Relaxed structures: TaAl6

Films of TaAl6 were cut with (001) or (101) faces. Each has the bulk's composition, and bare surfaces. Indices refer to the conventional cell of the ordered crystal (I4/mmm). On the cubic axes of the simpler crystal in which Al and Ta aren't told apart, (001) is of the type {100} and (101) is of the type {771}. The in-plane lattice was held at the bulk's, and all atoms relaxed.

TaAl6 (I4/mmm), relaxed in PBEsol:
{"group": "I4/mmm", "cell": {"a": 2.815, "c": 28.655}, "sites": [["Al", "4e", 0, 0, 0.144], ["Al", "4e", 0, 0, 0.285], ["Al", "4e", 0, 0, 0.4287], ["Ta", "2a", 0, 0, 0]]}

TaAl6 (I4/mmm), relaxed in r2SCAN+SOC:
{"group": "I4/mmm", "cell": {"a": 2.814, "c": 28.568}, "sites": [["Al", "4e", 0, 0, 0.1444], ["Al", "4e", 0, 0, 0.2849], ["Al", "4e", 0, 0, 0.428], ["Ta", "2a", 0, 0, 0]]}

The (001) surface of TaAl6 (I4/mmm), 14.3 Å film, relaxed in r2SCAN:
7
Lattice="2.8125 0 0 0 2.8125 0 0 0 25.321" pbc="T T F"
Al 0 0 6.418
Al 1.406 1.406 8.501
Al 0 0 10.597
Ta 1.406 1.406 12.661
Al 0 0 14.724
Al 1.406 1.406 16.82
Al 0 0 18.903

The (001) surface of TaAl6 (I4/mmm), 14.3 Å film, relaxed in PBEsol:
7
Lattice="2.8153 0 0 0 2.8153 0 0 0 25.321" pbc="T T F"
Al 0 0 6.39
Al 1.408 1.408 8.497
Al 0 0 10.612
Ta 1.408 1.408 12.661
Al 0 0 14.709
Al 1.408 1.408 16.824
Al 0 0 18.931

The (001) surface of TaAl6 (I4/mmm), 14.3 Å film, relaxed in r2SCAN+SOC:
7
Lattice="2.8134 0 0 0 2.8134 0 0 0 25.321" pbc="T T F"
Al 0 0 6.424
Al 1.407 1.407 8.506
Al 0 0 10.601
Ta 1.407 1.407 12.661
Al 0 0 14.72
Al 1.407 1.407 16.815
Al 0 0 18.897

The (101) surface of TaAl6 (I4/mmm), 8.4 Å film, relaxed in r2SCAN:
21
Lattice="2.8125 0 0 -1.4063 14.3641 0 0 0 21.0056" pbc="T T F"
Al 0 12.566 6.599
Al 0 8.457 7.094
Al 0 4.402 7.422
Ta 0 0.267 7.822
Al 1.406 10.653 8.012
Al 1.406 6.532 8.485
Al 1.406 2.445 8.795
Al 0 12.747 9.349
Al 0 8.684 9.782
Al 0 4.631 10.155
Ta 0 0.549 10.503
Al 1.406 10.832 10.85
Al 1.406 6.779 11.224
Al 1.406 2.716 11.657
Al 0 13.017 12.21
Al 0 8.93 12.521
Al 0 4.809 12.993
Ta 0 0.831 13.184
Al 1.406 11.06 13.583
Al 1.406 7.006 13.911
Al 1.406 2.897 14.406

The (101) surface of TaAl6 (I4/mmm), 8.4 Å film, relaxed in PBEsol:
21
Lattice="2.8153 0 0 -1.4077 14.3966 0 0 0 21.0056" pbc="T T F"
Al 0 12.618 6.592
Al 0 8.48 7.086
Al 0 4.388 7.407
Ta 0 0.264 7.835
Al 1.408 10.687 7.999
Al 1.408 6.539 8.463
Al 1.408 2.438 8.796
Al 0 12.785 9.353
Al 0 8.704 9.784
Al 0 4.634 10.156
Ta 0 0.551 10.503
Al 1.408 10.863 10.85
Al 1.408 6.793 11.222
Al 1.408 2.712 11.652
Al 0 13.06 12.21
Al 0 8.959 12.543
Al 0 4.81 13.007
Ta 0 0.837 13.17
Al 1.408 11.11 13.599
Al 1.408 7.018 13.92
Al 1.408 2.879 14.414

The (101) surface of TaAl6 (I4/mmm), 8.4 Å film, relaxed in r2SCAN+SOC:
21
Lattice="2.8134 0 0 -1.4067 14.3547 0 0 0 21.0056" pbc="T T F"
Al 0 12.556 6.599
Al 0 8.451 7.093
Al 0 4.398 7.426
Ta 0 0.267 7.815
Al 1.407 10.644 8.014
Al 1.407 6.527 8.485
Al 1.407 2.44 8.798
Al 0 12.74 9.347
Al 0 8.678 9.78
Al 0 4.628 10.156
Ta 0 0.549 10.503
Al 1.407 10.825 10.849
Al 1.407 6.775 11.225
Al 1.407 2.712 11.658
Al 0 13.012 12.208
Al 0 8.925 12.521
Al 0 4.808 12.992
Ta 0 0.831 13.191
Al 1.407 11.054 13.58
Al 1.407 7.002 13.913
Al 1.407 2.897 14.407
